Crystal record: Pt2PdGa (Fmmm)

Pt2PdGa was built from Pt2PdAl (Fmmm) by replacing Al by Ga.

Structure relaxed by r2SCAN in our DFT code. Relaxed separately: PBEsol (our DFT code).

Computing times, on virtual CPUs of a shared AMD EPYC server
Method | k-points | One run
r2SCAN (our DFT code) | 9×9×9 | 2 min on 1 CPU
r2SCAN (VASP) | 9×9×9 | not given
PBEsol (our DFT code) | 9×9×9 | 57 s on 1 CPU
LAK (VASP) | 9×9×9 | not given
HSE06 (our DFT code) | 7×7×7 | 51 s on 8 CPUs
One run is the wall time to compute the 8-atom cell from scratch, at fixed geometry with those k-points, plus any analysis of its bands, orbitals and charges, which differs between methods.

The resistivity is only the part that phonons cause in a perfect, ordered crystal, by the Boltzmann equation with harmonic phonons and no thermal expansion. In tests, half of 74 compounds measured 1.1 to 2 times r2SCAN's value, or 1.2 to 2.1 times PBEsol's, in part from their defects. A quarter measured more, carbides often several times as much, and a few about a third less than was computed. Spin-orbit coupling is left out, and can matter with Pt: in tests with Ta, W, Re, Ir and Pt, leaving it out put the resistivity 4 to 36% low. The mean over directions is the inverse of the mean conductivity, and is near a polycrystal's value.

data_Pt2PdGa
_symmetry_space_group_name_H-M 'Fmmm'
_symmetry_Int_Tables_number 69
_cell_length_a 7.638
_cell_length_b 7.793
_cell_length_c 7.997
_cell_angle_alpha 90
_cell_angle_beta 90
_cell_angle_gamma 90
loop_
_atom_site_label
_atom_site_fract_x
_atom_site_fract_y
_atom_site_fract_z
Ga1 0 0 0.2466
Pd1 0.301 0 0
Pt1 0.25 0.25 0.25
Pt2 0 0.2036 0

At 0 K, PBEsol finds no imaginary vibration in a supercell of 64 atoms.

Property | r2SCAN | PBEsol
Formation energy (eV/atom) | −0.490 | −0.483
Volume per atom (Å³) | 14.87 | 14.62
Resistivity from phonons at 300 K (mean over directions), in μΩ cm | n/a | 21.8
Bulk modulus (GPa) | n/a | 223

It has no band gap in r2SCAN, and the states at the Fermi level are mainly Pt d and Pd d. It has none in HSE06 either.